Relaxed structures: RhCo5Ni4

In RhCo5Ni4, one Ni atom in 12 (site 2 of 4) was replaced by Cu or Pd. All runs used one cell of 30 atoms, in which the atoms and the lattice relaxed.

RhCo5Ni4 (P1), spin-polarized, relaxed in r2SCAN:
30
Lattice="0.0177 -3.9125 5.3445 5.7521 4.7827 0.0103 -1.4243 5.6654 5.3371" pbc="T T T"
Rh 2.909 3.014 1.081
Ni 0.064 1.254 2.151
Ni 5.074 3.683 2.187
Ni 1.497 -0.449 3.256
Co 2.198 1.916 3.256
Ni 2.934 4.338 3.257
Co 3.635 6.703 3.257
Co 0.037 2.576 4.243
Ni 3.645 0.21 4.277
Co 4.352 2.572 4.253
Ni 0.766 5.001 4.269
Ni 5.082 4.997 4.278
Co 0.762 -1.592 5.322
Co 1.446 0.869 5.336
Co 2.199 3.195 5.323
Co 2.882 5.656 5.337
Co 3.635 7.982 5.324
Co -0.66 1.495 6.411
Co 3.656 1.491 6.42
Rh 0.048 3.892 6.417
Rh 4.363 3.888 6.427
Co 0.777 6.282 6.412
Ni 0.776 -0.225 7.522
Ni 1.518 2.128 7.497
Ni 2.213 4.562 7.523
Ni 2.955 6.915 7.498
Co -0.663 2.794 8.593
Ni 4.388 5.212 8.603
Co 1.491 3.45 9.589
Co 4.337 6.53 10.682

RhCo5Ni4 (P1), spin-polarized, relaxed in PBEsol:
30
Lattice="0.0007 -3.8863 5.2857 5.7237 4.7594 -0.0016 -1.421 5.6293 5.2843" pbc="T T T"
Rh 2.893 2.997 1.059
Ni 0.055 1.251 2.125
Ni 5.044 3.663 2.148
Ni 1.48 -0.447 3.22
Co 2.177 1.906 3.214
Ni 2.913 4.312 3.219
Co 3.611 6.664 3.213
Ni 3.615 0.213 4.223
Co 0.03 2.553 4.205
Co 4.32 2.554 4.205
Ni 0.759 4.97 4.223
Ni 5.049 4.971 4.222
Co 0.75 -1.575 5.269
Co 1.437 0.87 5.285
Co 2.184 3.183 5.268
Co -1.419 5.628 5.284
Co 2.871 5.629 5.284
Co 3.617 7.942 5.267
Co -0.678 1.492 6.334
Co 3.611 1.493 6.334
Rh 0.038 3.868 6.345
Rh 4.328 3.869 6.344
Co 0.756 6.25 6.333
Ni 0.755 -0.224 7.434
Ni 1.49 2.123 7.409
Ni 2.189 4.534 7.433
Ni 2.924 6.881 7.408
Co -0.678 2.777 8.499
Ni 4.348 5.184 8.504
Co 1.465 3.425 9.49

Cu substituting for Ni (site 2 of 4) in RhCo5Ni4 (P1), 1 in 12, spin-polarized, relaxed in r2SCAN:
30
Lattice="0.0185 -3.9166 5.3491 5.7585 4.7871 0.0107 -1.427 5.6725 5.3422" pbc="T T T"
Rh 2.919 3.011 1.088
Ni 0.067 1.259 2.145
Ni 5.079 3.676 2.178
Co 3.624 6.734 3.249
Ni 1.512 -0.457 3.259
Co 2.194 1.91 3.26
Ni 2.926 4.345 3.257
Co 0.051 2.595 4.246
Ni 3.649 0.201 4.288
Co 4.35 2.554 4.256
Ni 0.761 5.009 4.266
Cu 5.094 4.991 4.267
Co 0.775 -1.612 5.339
Co 2.204 3.216 5.325
Co 2.865 5.67 5.349
Co 3.641 7.981 5.335
Co 1.476 0.883 5.355
Co -0.661 1.507 6.429
Co 3.658 1.487 6.428
Rh 0.046 3.905 6.42
Rh 4.365 3.889 6.439
Co 0.777 6.29 6.418
Ni 0.777 -0.223 7.521
Ni 1.519 2.143 7.504
Ni 2.215 4.566 7.533
Ni 2.953 6.915 7.51
Co -0.666 2.801 8.592
Ni 4.392 5.218 8.613
Co 1.489 3.451 9.599
Co 4.334 6.536 10.69

Cu substituting for Ni (site 2 of 4) in RhCo5Ni4 (P1), 1 in 12, spin-polarized, relaxed in PBEsol:
30
Lattice="0.0025 -3.8895 5.2921 5.7299 4.7619 -0.0007 -1.4232 5.6339 5.2901" pbc="T T T"
Rh 2.898 2.996 1.064
Ni 0.062 1.256 2.118
Ni 5.05 3.655 2.14
Ni 1.495 -0.452 3.223
Co 2.175 1.903 3.222
Ni 2.908 4.317 3.219
Co 3.601 6.69 3.208
Ni 3.62 0.21 4.234
Co 4.317 2.537 4.209
Co 0.036 2.573 4.208
Ni 0.756 4.971 4.223
Cu 5.06 4.966 4.213
Co 0.76 -1.591 5.285
Co 1.457 0.883 5.301
Co 2.192 3.195 5.271
Co -1.422 5.631 5.29
Co 2.855 5.635 5.299
Co 3.623 7.941 5.278
Co 3.614 1.491 6.342
Co 0.759 6.254 6.337
Co -0.676 1.5 6.356
Rh 0.04 3.873 6.351
Rh 4.332 3.87 6.36
Ni 0.757 -0.225 7.437
Ni 1.492 2.13 7.42
Ni 2.192 4.535 7.447
Ni 2.924 6.881 7.419
Co -0.682 2.78 8.503
Ni 4.352 5.188 8.518
Co 1.465 3.425 9.502

Pd substituting for Ni (site 2 of 4) in RhCo5Ni4 (P1), 1 in 12, spin-polarized, relaxed in r2SCAN:
30
Lattice="0.0109 -3.9349 5.3803 5.7946 4.8103 0.0031 -1.4233 5.6763 5.3589" pbc="T T T"
Rh 2.936 3.014 1.076
Ni 0.087 1.269 2.121
Ni 5.106 3.663 2.147
Ni 2.907 4.34 3.246
Ni 1.553 -0.465 3.264
Co 2.209 1.915 3.267
Co 3.627 6.77 3.267
Ni 3.676 0.193 4.308
Co 4.361 2.541 4.283
Co 0.077 2.639 4.251
Ni 0.767 5.03 4.278
Pd 5.127 5.017 4.285
Co 2.223 3.227 5.349
Co 3.683 7.98 5.348
Co 0.784 -1.648 5.371
Co 1.526 0.904 5.384
Co 2.862 5.679 5.374
Rh 0.061 3.907 6.441
Co 0.792 6.296 6.446
Co -0.669 1.516 6.495
Co 3.687 1.48 6.458
Rh 4.376 3.877 6.506
Ni 0.777 -0.224 7.538
Ni 1.528 2.142 7.535
Ni 2.976 6.924 7.539
Ni 2.232 4.575 7.559
Co -0.668 2.8 8.635
Ni 4.423 5.233 8.65
Co 1.499 3.454 9.636
Co 4.367 6.537 10.729

Pd substituting for Ni (site 2 of 4) in RhCo5Ni4 (P1), 1 in 12, spin-polarized, relaxed in PBEsol:
30
Lattice="0.0002 -3.9057 5.3224 5.7571 4.7804 -0.0042 -1.4236 5.6443 5.3114" pbc="T T T"
Rh 2.909 2.999 1.06
Ni 0.08 1.268 2.099
Ni 5.072 3.645 2.114
Ni 1.533 -0.462 3.226
Co 2.19 1.907 3.234
Ni 2.885 4.314 3.214
Co 3.593 6.724 3.222
Co 4.329 2.526 4.238
Co 0.059 2.615 4.223
Ni 0.76 4.994 4.24
Pd 5.084 4.988 4.231
Ni 3.641 0.201 4.259
Co 0.772 -1.616 5.315
Co 1.499 0.896 5.334
Co 2.205 3.203 5.297
Co -1.421 5.638 5.309
Co 2.856 5.648 5.334
Co 3.648 7.95 5.296
Co -0.68 1.509 6.42
Co 3.638 1.487 6.38
Rh 0.048 3.881 6.374
Rh 4.34 3.861 6.426
Co 0.769 6.263 6.368
Ni 0.757 -0.226 7.465
Ni 1.496 2.134 7.454
Ni 2.203 4.548 7.477
Ni 2.94 6.897 7.455
Co -0.681 2.788 8.547
Ni 4.376 5.203 8.559
Co 1.476 3.428 9.547
